Relaxed structures: Pb3SnTe4

In Pb3SnTe4, every Te atom was replaced by S or Se. Each began in the structure of Pb3SnTe4, and the atoms and the lattice relaxed within its symmetry.

Pb3SnS4 (P4/mmm), relaxed in PBEsol (VASP):
{"group": "P4/mmm", "cell": {"a": 4.143, "c": 11.761}, "sites": [["Pb", "1b", 0, 0, 0.5], ["Pb", "2h", 0.5, 0.5, 0.2485], ["S", "1c", 0.5, 0.5, 0], ["S", "1d", 0.5, 0.5, 0.5], ["S", "2g", 0, 0, 0.2458], ["Sn", "1a", 0, 0, 0]]}

Pb3SnSe4 (P4/mmm), relaxed in PBEsol (VASP):
{"group": "P4/mmm", "cell": {"a": 4.282, "c": 12.161}, "sites": [["Pb", "1b", 0, 0, 0.5], ["Pb", "2h", 0.5, 0.5, 0.2492], ["Se", "1c", 0.5, 0.5, 0], ["Se", "1d", 0.5, 0.5, 0.5], ["Se", "2g", 0, 0, 0.2459], ["Sn", "1a", 0, 0, 0]]}
